Monoclinic W3MoIr2Cu2 from first principles

The starting structure is that of WIr (Pmma), with 1/2 of the Ir replaced by Cu and 1/4 of the W replaced by Mo in one ordered arrangement.

How was it computed?
The geometry is from r2SCAN (VASP, 500 eV cutoff) under symmetry constraints. Values from the machine-learned potential SevenNet-l3i5 follow a separate relaxation.

Computing times, on virtual CPUs of a shared Intel Xeon server
Method | k-points | One run
r2SCAN (VASP) | 8×8×7 | 3.5 min on 12 CPUs
SevenNet-l3i5 | n/a | under 1 s on 1 CPU
One run is the wall time to compute the 8-atom cell from scratch, at fixed geometry with those k-points, plus any analysis of its bands, orbitals and charges, which differs between methods.

The density of states is a broadened average over interpolated bands, and can be 20% or more from the value at the Fermi level itself.

Where are the atoms?
data_W3MoIr2Cu2
_symmetry_space_group_name_H-M 'Pm'
_symmetry_Int_Tables_number 6
_cell_length_a 5.356
_cell_length_b 4.45
_cell_length_c 5.51
_cell_angle_alpha 90
_cell_angle_beta 118.57
_cell_angle_gamma 90
loop_
_atom_site_label
_atom_site_fract_x
_atom_site_fract_y
_atom_site_fract_z
Cu1 0.4208 0 0.3432
Cu2 0.5792 0.5 0.6563
Mo1 0.9145 0 0.8346
W1 0.4059 0 0.831
W2 0.0855 0.5 0.1663
W3 0.5926 0.5 0.1669
Ir1 0.9166 0 0.3341
Ir2 0.0848 0.5 0.6676

What does the calculation predict?
Property | r2SCAN | SevenNet-l3i5
Formation energy (eV/atom) | 0.078 | 0.028
Volume per atom (Å³) | 14.42 | 14.69
Bulk modulus (GPa) | n/a | 269
Density of states at E_F (states/eV per atom) | 0.67 | n/a

It has no band gap in r2SCAN, and the states at the Fermi level are mainly W d and Ir d.

What is known of its stability?
At 0 K, SevenNet-l3i5 finds no imaginary vibration in a supercell of 64 atoms. In r2SCAN it is unstable against its elements.